Relaxed structures: Ba3NiO4

In Ba3NiO4, one Ni atom in 4 was replaced by Co, Se or Sn. All runs used one cell of 32 atoms, in which the atoms and the lattice relaxed.

Ba3NiO4 (R-3c), spin-polarized, relaxed in revPBE0:
{"group": "R-3c", "cell": {"a": 7.883, "c": 16.798}, "sites": [["Ba", "18e", 0, 0.4161, 0.25], ["Ni", "6a", 0, 0, 0.25], ["O", "6b", 0, 0, 0], ["O", "18e", 0, 0.2328, 0.75]]}

Co substituting for Ni in Ba3NiO4 (R-3c), 1 in 4, spin-polarized, relaxed in r2SCAN:
{"group": "R32", "cell": {"a": 7.834, "c": 33.377}, "sites": [["Ba", "9d", 0, 0.584, 0], ["Ba", "9e", 0, 0.5836, 0.5], ["Ba", "18f", 0.0011, 0.4161, 0.7495], ["Co", "3b", 0, 0, 0.5], ["Ni", "3a", 0, 0, 0], ["Ni", "6c", 0, 0, 0.2474], ["O", "6c", 0, 0, 0.125], ["O", "6c", 0, 0, 0.3744], ["O", "9d", 0, 0.2319, 0], ["O", "9e", 0, 0.232, 0.5], ["O", "18f", 0.0007, 0.7675, 0.7495]]}

Co substituting for Ni in Ba3NiO4 (R-3c), 1 in 4, spin-polarized, relaxed in PBEsol:
{"group": "R32", "cell": {"a": 7.744, "c": 32.998}, "sites": [["Ba", "9d", 0, 0.5848, 0], ["Ba", "9e", 0, 0.5839, 0.5], ["Ba", "18f", 0.0007, 0.4152, 0.7497], ["Co", "3b", 0, 0, 0.5], ["Ni", "3a", 0, 0, 0], ["Ni", "6c", 0, 0, 0.2498], ["O", "6c", 0, 0, 0.1249], ["O", "6c", 0, 0, 0.3747], ["O", "9d", 0, 0.2338, 0], ["O", "9e", 0, 0.2332, 0.5], ["O", "18f", 0.0007, 0.7661, 0.2499]]}

Co substituting for Ni in Ba3NiO4 (R-3c), 1 in 4, spin-polarized, relaxed in r2SCAN+rVV10:
{"group": "R32", "cell": {"a": 7.804, "c": 33.099}, "sites": [["Ba", "9d", 0, 0.5839, 0], ["Ba", "9e", 0, 0.5836, 0.5], ["Ba", "18f", 0.0011, 0.4161, 0.7495], ["Co", "3b", 0, 0, 0.5], ["Ni", "3a", 0, 0, 0], ["Ni", "6c", 0, 0, 0.2475], ["O", "6c", 0, 0, 0.125], ["O", "6c", 0, 0, 0.3744], ["O", "9d", 0, 0.2324, 0], ["O", "9e", 0, 0.2325, 0.5], ["O", "18f", 0.0006, 0.767, 0.7496]]}

Se substituting for Ni in Ba3NiO4 (R-3c), 1 in 4, spin-polarized, relaxed in r2SCAN:
{"group": "R32", "cell": {"a": 7.883, "c": 33.256}, "sites": [["Ba", "9d", 0, 0.5794, 0], ["Ba", "9e", 0, 0.5848, 0.5], ["Ba", "18f", 0.0012, 0.4172, 0.7501], ["Ni", "3b", 0, 0, 0.5], ["Ni", "6c", 0, 0, 0.2478], ["O", "6c", 0, 0, 0.1264], ["O", "6c", 0, 0, 0.3754], ["O", "9d", 0, 0.2527, 0], ["O", "9e", 0, 0.2308, 0.5], ["O", "18f", 0.0034, 0.7701, 0.7491], ["Se", "3a", 0, 0, 0]]}

Se substituting for Ni in Ba3NiO4 (R-3c), 1 in 4, spin-polarized, relaxed in PBEsol:
{"group": "R32", "cell": {"a": 7.793, "c": 32.886}, "sites": [["Ba", "9d", 0, 0.5793, 0], ["Ba", "9e", 0, 0.5849, 0.5], ["Ba", "18f", 0.0007, 0.4162, 0.7504], ["Ni", "3b", 0, 0, 0.5], ["Ni", "6c", 0, 0, 0.2503], ["O", "6c", 0, 0, 0.1263], ["O", "6c", 0, 0, 0.376], ["O", "9d", 0, 0.2548, 0], ["O", "9e", 0, 0.2326, 0.5], ["O", "18f", 0.0023, 0.7683, 0.7497], ["Se", "3a", 0, 0, 0]]}

Se substituting for Ni in Ba3NiO4 (R-3c), 1 in 4, spin-polarized, relaxed in r2SCAN+rVV10:
{"group": "R32", "cell": {"a": 7.851, "c": 32.993}, "sites": [["Ba", "9d", 0, 0.5847, 0], ["Ba", "9e", 0, 0.5799, 0.5], ["Ba", "18f", 0.0011, 0.4173, 0.2501], ["Ni", "3a", 0, 0, 0], ["Ni", "6c", 0, 0, 0.2521], ["O", "6c", 0, 0, 0.1245], ["O", "6c", 0, 0, 0.3735], ["O", "9d", 0, 0.2314, 0], ["O", "9e", 0, 0.2533, 0.5], ["O", "18f", 0.0033, 0.7696, 0.2492], ["Se", "3b", 0, 0, 0.5]]}

Se substituting for Ni in Ba3NiO4 (R-3c), 1 in 4, spin-polarized, relaxed in revPBE0:
{"group": "R32", "cell": {"a": 7.929, "c": 33.5}, "sites": [["Ba", "9d", 0, 0.5773, 0], ["Ba", "9e", 0, 0.5845, 0.5], ["Ba", "18f", 0.0029, 0.4193, 0.7499], ["Ni", "3b", 0, 0, 0.5], ["Ni", "6c", 0, 0, 0.2479], ["O", "6c", 0, 0, 0.1267], ["O", "6c", 0, 0, 0.3752], ["O", "9d", 0, 0.2495, 0], ["O", "9e", 0, 0.2319, 0.5], ["O", "18f", 0.0038, 0.7695, 0.7489], ["Se", "3a", 0, 0, 0]]}

Sn substituting for Ni in Ba3NiO4 (R-3c), 1 in 4, spin-polarized, relaxed in r2SCAN:
{"group": "R3", "cell": {"a": 7.836, "c": 34.225}, "sites": [["Ba", "9b", 0.0003, 0.4186, 0.8753], ["Ba", "9b", 0.0017, 0.5832, 0.6231], ["Ba", "9b", 0.0103, 0.4197, 0.3698], ["Ba", "9b", 0.0941, 0.7589, 0.4591], ["Ni", "3a", 0, 0, 0.3785], ["Ni", "3a", 0, 0, 0.6226], ["Ni", "3a", 0, 0, 0.8736], ["O", "3a", 0, 0, 0.2493], ["O", "3a", 0, 0, 0.4988], ["O", "3a", 0, 0, 0.7481], ["O", "3a", 0, 0, 0.993], ["O", "9b", 0.1029, 0.6713, 0.0415], ["O", "9b", 0.1042, 0.4284, 0.8004], ["O", "9b", 0.1044, 0.4323, 0.2926], ["O", "9b", 0.1054, 0.6752, 0.5437], ["Sn", "3a", 0, 0, 0.1078]]}

Sn substituting for Ni in Ba3NiO4 (R-3c), 1 in 4, spin-polarized, relaxed in PBEsol:
{"group": "R3", "cell": {"a": 7.749, "c": 33.775}, "sites": [["Ba", "9b", 0.0018, 0.584, 0.623], ["Ba", "9b", 0.0108, 0.4196, 0.3702], ["Ba", "9b", 0.0847, 0.3343, 0.2085], ["Ba", "9b", 0.0935, 0.7584, 0.459], ["Ni", "3a", 0, 0, 0.3763], ["Ni", "3a", 0, 0, 0.6252], ["Ni", "3a", 0, 0, 0.8761], ["O", "3a", 0, 0, 0.2493], ["O", "3a", 0, 0, 0.4997], ["O", "3a", 0, 0, 0.7477], ["O", "3a", 0, 0, 0.9935], ["O", "9b", 0.1006, 0.4251, 0.8], ["O", "9b", 0.1019, 0.4317, 0.292], ["O", "9b", 0.1024, 0.6729, 0.0423], ["O", "9b", 0.1028, 0.6728, 0.5429], ["Sn", "3a", 0, 0, 0.1071]]}

Sn substituting for Ni in Ba3NiO4 (R-3c), 1 in 4, spin-polarized, relaxed in r2SCAN+rVV10:
{"group": "R3", "cell": {"a": 7.807, "c": 33.89}, "sites": [["Ba", "9b", 0.0018, 0.5751, 0.8741], ["Ba", "9b", 0.0852, 0.3334, 0.4579], ["Ba", "9b", 0.0853, 0.7503, 0.7099], ["Ba", "9b", 0.0868, 0.3444, 0.9633], ["Ni", "3a", 0, 0, 0.1265], ["Ni", "3a", 0, 0, 0.3776], ["Ni", "3a", 0, 0, 0.6213], ["O", "3a", 0, 0, 0.0069], ["O", "3a", 0, 0, 0.252], ["O", "3a", 0, 0, 0.5009], ["O", "3a", 0, 0, 0.7506], ["O", "9b", 0.0051, 0.7692, 0.6251], ["O", "9b", 0.0052, 0.2347, 0.3743], ["O", "9b", 0.0079, 0.7712, 0.1231], ["O", "9b", 0.0093, 0.2392, 0.8666], ["Sn", "3a", 0, 0, 0.8927]]}

Sn substituting for Ni in Ba3NiO4 (R-3c), 1 in 4, spin-polarized, relaxed in revPBE0:
{"group": "R3", "cell": {"a": 7.871, "c": 34.729}, "sites": [["Ba", "9b", 0.0018, 0.582, 0.6217], ["Ba", "9b", 0.0018, 0.4217, 0.8738], ["Ba", "9b", 0.0063, 0.4202, 0.3688], ["Ba", "9b", 0.0969, 0.7611, 0.4576], ["Ni", "3a", 0, 0, 0.3788], ["Ni", "3a", 0, 0, 0.6225], ["Ni", "3a", 0, 0, 0.8741], ["O", "3a", 0, 0, 0.2479], ["O", "3a", 0, 0, 0.4964], ["O", "3a", 0, 0, 0.7487], ["O", "3a", 0, 0, 0.9924], ["O", "9b", 0.1029, 0.6732, 0.0423], ["O", "9b", 0.1054, 0.4296, 0.2932], ["O", "9b", 0.1071, 0.6804, 0.5446], ["O", "9b", 0.109, 0.427, 0.8009], ["Sn", "3a", 0, 0, 0.1086]]}
